Relaxed structures: SrCuBiSe3

Films of SrCuBiSe3 with (010) faces were cut to different thicknesses. Each has the bulk's composition, and bare surfaces. Indices refer to the conventional cell of the ordered crystal (P21/m). The in-plane lattice was held at the bulk's, and all atoms relaxed.

SrCuBiSe3 (P21/m), relaxed in HSE06:
{"group": "P2_1/m", "cell": {"a": 8.749, "b": 4.136, "c": 9.03, "beta": 102.59}, "sites": [["Bi", "2e", 0.3324, 0.25, 0.8372], ["Cu", "2e", 0.0763, 0.75, 0.578], ["Se", "2e", 0.1053, 0.75, 0.8686], ["Se", "2e", 0.2147, 0.25, 0.5095], ["Se", "2e", 0.4289, 0.25, 0.1684], ["Sr", "2e", 0.1775, 0.75, 0.2406]]}

The (010) surface of SrCuBiSe3 (P21/m), 4.1 Å film, relaxed in HSE06:
12
Lattice="9.0305 -0.0305 0 -1.8741 8.5454 0 0 0 15.0408" pbc="T T F"
Se 0.638 3.912 6.243
Se -0.58 7.585 6.226
Se 4.234 1.772 6.51
Cu 1.735 7.963 6.858
Bi 6.908 2.757 6.971
Sr 5.587 6.894 7.184
Sr 1.569 1.621 7.857
Bi 0.248 5.758 8.07
Cu 5.422 0.552 8.183
Se 2.923 6.743 8.53
Se 7.737 0.93 8.814
Se 6.519 4.603 8.798

The (010) surface of SrCuBiSe3 (P21/m), 4.1 Å film, relaxed in PBEsol:
12
Lattice="8.8917 0 0 -1.8165 8.4816 0 0 0 15.0408" pbc="T T F"
Se 0.671 3.858 6.232
Se -0.539 7.58 6.189
Se 4.156 1.707 6.423
Bi 6.812 2.759 6.982
Cu 1.695 7.893 6.961
Sr 5.529 6.878 7.145
Sr 1.546 1.604 7.896
Cu 5.381 0.589 8.08
Bi 0.263 5.723 8.059
Se 2.919 6.774 8.617
Se 6.404 4.623 8.808
Se 7.614 0.902 8.852

The (010) surface of SrCuBiSe3 (P21/m), 4.1 Å film, relaxed in r2SCAN:
12
Lattice="9.0208 -0.0358 0 -1.877 8.5718 0 0 0 15.0408" pbc="T T F"
Se -0.575 7.655 6.211
Se 0.677 3.943 6.262
Se 4.214 1.715 6.449
Bi 6.891 2.736 6.962
Cu 1.682 7.97 6.96
Sr 5.583 6.894 7.148
Sr 1.561 1.642 7.892
Cu 5.461 0.566 8.08
Bi 0.253 5.8 8.079
Se 2.929 6.821 8.592
Se 7.719 0.881 8.829
Se 6.467 4.593 8.779

The (010) surface of SrCuBiSe3 (P21/m), 6.1 Å film, relaxed in HSE06:
18
Lattice="9.0305 -0.0305 0 -1.8741 8.5454 0 0 0 17.0816" pbc="T T F"
Se 4.868 0.97 6.171
Se 0.693 3.713 6.394
Se -0.686 7.749 6.531
Bi 7.245 3.018 6.585
Sr 5.134 7.405 6.605
Cu 1.681 7.728 7.088
Cu 5.069 0.902 8.541
Se 7.872 1.18 8.541
Sr 1.874 1.707 8.541
Se 6.142 4.817 8.541
Bi -0.109 5.953 8.541
Se 3.019 6.263 8.541
Cu 1.681 7.728 9.994
Bi 7.245 3.018 10.497
Sr 5.134 7.405 10.476
Se -0.686 7.749 10.55
Se 0.693 3.713 10.688
Se 4.868 0.97 10.911

The (010) surface of SrCuBiSe3 (P21/m), 6.1 Å film, relaxed in PBEsol:
18
Lattice="8.8917 0 0 -1.8165 8.4816 0 0 0 17.0816" pbc="T T F"
Se 4.755 0.958 6.221
Se 0.695 3.768 6.467
Se -0.642 7.785 6.533
Sr 5.11 7.356 6.609
Bi 7.112 2.957 6.658
Cu 1.647 7.683 7.21
Cu 5.048 0.842 8.541
Se 7.895 1.087 8.541
Sr 1.978 1.801 8.541
Se 5.902 4.801 8.541
Bi -0.132 5.895 8.541
Se 3.025 6.204 8.541
Cu 1.647 7.683 9.871
Bi 7.112 2.957 10.424
Sr 5.11 7.356 10.472
Se -0.642 7.785 10.549
Se 0.695 3.768 10.614
Se 4.755 0.958 10.861

The (010) surface of SrCuBiSe3 (P21/m), 6.1 Å film, relaxed in r2SCAN:
18
Lattice="9.0208 -0.0358 0 -1.877 8.5718 0 0 0 17.0816" pbc="T T F"
Se 4.828 0.943 6.191
Se 0.695 3.739 6.39
Se -0.655 7.803 6.518
Bi 7.228 3.02 6.573
Sr 5.15 7.421 6.6
Cu 1.667 7.754 7.2
Cu 5.051 0.879 8.541
Se 7.845 1.165 8.541
Sr 1.887 1.738 8.541
Se 6.078 4.808 8.541
Bi -0.109 5.985 8.541
Se 3.05 6.261 8.541
Cu 1.667 7.754 9.882
Bi 7.228 3.02 10.508
Sr 5.15 7.421 10.482
Se -0.655 7.803 10.564
Se 0.695 3.739 10.691
Se 4.828 0.943 10.89

The (010) surface of SrCuBiSe3 (P21/m), 8.2 Å film, relaxed in HSE06:
24
Lattice="9.0305 -0.0305 0 -1.8741 8.5454 0 0 0 19.1224" pbc="T T F"
Se 4.985 0.853 6.115
Se 0.778 3.693 6.258
Se -0.426 7.52 6.303
Bi 7.161 2.706 6.723
Sr 5.375 7.28 6.826
Cu 1.875 7.566 7.009
Sr 2.037 1.542 7.97
Bi 0.107 5.583 8.131
Se 6.344 4.75 8.327
Cu 5.2 0.6 8.602
Se 7.938 1.015 8.675
Se 3.067 6.526 8.832
Se 4.089 1.989 10.29
Se -0.781 7.5 10.448
Cu 1.956 7.915 10.521
Se 0.812 3.765 10.795
Bi 7.05 2.932 10.991
Sr 5.12 6.973 11.152
Cu 5.282 0.949 12.113
Sr 1.781 1.235 12.296
Bi -0.005 5.809 12.4
Se 7.583 0.995 12.819
Se 6.379 4.822 12.865
Se 2.171 7.662 13.008

The (010) surface of SrCuBiSe3 (P21/m), 8.2 Å film, relaxed in PBEsol:
24
Lattice="8.8917 0 0 -1.8165 8.4816 0 0 0 19.1224" pbc="T T F"
Se 4.882 0.737 6.086
Se 0.476 3.493 6.231
Se -0.423 7.51 6.285
Sr 5.322 7.233 6.845
Bi 6.782 2.675 6.986
Cu 1.792 7.52 7.13
Sr 1.854 1.51 8.094
Bi 0.063 5.506 8.102
Cu 5.102 0.548 8.594
Se 6.16 4.908 8.611
Se 7.688 0.9 8.84
Se 2.995 6.475 8.88
Se 4.081 2.006 10.243
Se -0.613 7.581 10.283
Se 0.915 3.574 10.512
Cu 1.973 7.934 10.529
Bi 7.013 2.976 11.021
Sr 5.221 6.971 11.028
Cu 5.283 0.962 11.993
Bi 0.293 5.806 12.137
Sr 1.754 1.249 12.277
Se 7.498 0.972 12.837
Se 6.599 4.989 12.892
Se 2.193 7.745 13.036

The (010) surface of SrCuBiSe3 (P21/m), 8.2 Å film, relaxed in r2SCAN:
24
Lattice="9.0208 -0.0358 0 -1.877 8.5718 0 0 0 19.1224" pbc="T T F"
Se 4.91 0.817 6.13
Se 0.677 3.645 6.239
Se -0.453 7.584 6.292
Bi 7.04 2.704 6.792
Sr 5.331 7.289 6.804
Cu 1.794 7.601 7.106
Sr 1.941 1.552 8.052
Bi 0.083 5.598 8.096
Se 6.27 4.81 8.401
Cu 5.13 0.574 8.602
Se 7.839 0.964 8.716
Se 3.037 6.537 8.837
Se 4.107 1.999 10.285
Se -0.695 7.572 10.406
Cu 2.014 7.962 10.52
Se 0.874 3.726 10.721
Bi 7.06 2.938 11.027
Sr 5.202 6.984 11.07
Cu 5.35 0.935 12.017
Sr 1.813 1.247 12.318
Bi 0.104 5.832 12.33
Se 7.597 0.952 12.83
Se 6.466 4.891 12.883
Se 2.234 7.719 12.993
